Relaxed structures: Cu2CdGeTe4

In Cu2CdGeTe4, one Cd atom in 4 was replaced by Mg, Ni or Pt. All runs used one cell of 32 atoms, in which the atoms and the lattice relaxed.

Mg substituting for Cd in Cu2CdGeTe4 (I-42m), 1 in 4, relaxed in r2SCAN:
{"group": "I-4m2", "cell": {"a": 8.744, "c": 23.949}, "sites": [["Cd", "2b", 0, 0, 0.5], ["Cd", "2c", 0, 0.5, 0.25], ["Cd", "2d", 0, 0.5, 0.75], ["Cu", "16j", 0.2493, 0.2497, 0.1248], ["Ge", "4e", 0, 0, 0.2504], ["Ge", "4f", 0, 0.5, 0.5002], ["Mg", "2a", 0, 0, 0], ["Te", "8i", 0, 0.2353, 0.8186], ["Te", "8i", 0, 0.2361, 0.319], ["Te", "8i", 0, 0.2626, 0.0678], ["Te", "8i", 0, 0.2643, 0.569]]}

Mg substituting for Cd in Cu2CdGeTe4 (I-42m), 1 in 4, relaxed in PBEsol:
{"group": "I-4m2", "cell": {"a": 8.679, "c": 23.732}, "sites": [["Cd", "2b", 0, 0, 0.5], ["Cd", "2c", 0, 0.5, 0.25], ["Cd", "2d", 0, 0.5, 0.75], ["Cu", "16j", 0.2497, 0.2498, 0.1249], ["Ge", "4e", 0, 0, 0.2502], ["Ge", "4f", 0, 0.5, 0.5001], ["Mg", "2a", 0, 0, 0], ["Te", "8i", 0, 0.2372, 0.8193], ["Te", "8i", 0, 0.2376, 0.3196], ["Te", "8i", 0, 0.2618, 0.0689], ["Te", "8i", 0, 0.2625, 0.5696]]}

Ni substituting for Cd in Cu2CdGeTe4 (I-42m), 1 in 4, spin-polarized, relaxed in r2SCAN:
{"group": "I-4m2", "cell": {"a": 8.65, "c": 23.89}, "sites": [["Cd", "2b", 0, 0, 0.5], ["Cd", "2c", 0, 0.5, 0.25], ["Cd", "2d", 0, 0.5, 0.75], ["Cu", "16j", 0.2418, 0.2471, 0.1224], ["Ge", "4e", 0, 0, 0.2531], ["Ge", "4f", 0, 0.5, 0.0007], ["Ni", "2a", 0, 0, 0], ["Te", "8i", 0, 0.2338, 0.8179], ["Te", "8i", 0, 0.2414, 0.0608], ["Te", "8i", 0, 0.2415, 0.322], ["Te", "8i", 0, 0.2653, 0.5691]]}

Ni substituting for Cd in Cu2CdGeTe4 (I-42m), 1 in 4, spin-polarized, relaxed in PBEsol:
{"group": "I-4m2", "cell": {"a": 8.545, "c": 23.803}, "sites": [["Cd", "2b", 0, 0, 0.5], ["Cd", "2c", 0, 0.5, 0.25], ["Cd", "2d", 0, 0.5, 0.75], ["Cu", "16j", 0.242, 0.2464, 0.1223], ["Ge", "4e", 0, 0, 0.2535], ["Ge", "4f", 0, 0.5, 0.002], ["Ni", "2a", 0, 0, 0], ["Te", "8i", 0, 0.234, 0.0614], ["Te", "8i", 0, 0.2355, 0.8185], ["Te", "8i", 0, 0.2439, 0.3229], ["Te", "8i", 0, 0.2645, 0.569]]}

Pt substituting for Cd in Cu2CdGeTe4 (I-42m), 1 in 4, relaxed in r2SCAN:
{"group": "I-4m2", "cell": {"a": 8.66, "c": 24.016}, "sites": [["Cd", "2b", 0, 0, 0.5], ["Cd", "2c", 0, 0.5, 0.25], ["Cd", "2d", 0, 0.5, 0.75], ["Cu", "16j", 0.2439, 0.2476, 0.1231], ["Ge", "4e", 0, 0, 0.2522], ["Ge", "4f", 0, 0.5, 0.0011], ["Pt", "2a", 0, 0, 0], ["Te", "8i", 0, 0.2349, 0.8183], ["Te", "8i", 0, 0.2406, 0.3213], ["Te", "8i", 0, 0.2452, 0.0635], ["Te", "8i", 0, 0.2653, 0.5684]]}

Pt substituting for Cd in Cu2CdGeTe4 (I-42m), 1 in 4, relaxed in PBEsol:
{"group": "I-4m2", "cell": {"a": 8.592, "c": 23.805}, "sites": [["Cd", "2b", 0, 0, 0.5], ["Cd", "2c", 0, 0.5, 0.25], ["Cd", "2d", 0, 0.5, 0.75], ["Cu", "16j", 0.2447, 0.2476, 0.1232], ["Ge", "4e", 0, 0, 0.2523], ["Ge", "4f", 0, 0.5, 0.0015], ["Pt", "2a", 0, 0, 0], ["Te", "8i", 0, 0.2365, 0.819], ["Te", "8i", 0, 0.2423, 0.3219], ["Te", "8i", 0, 0.2436, 0.0642], ["Te", "8i", 0, 0.264, 0.5688]]}
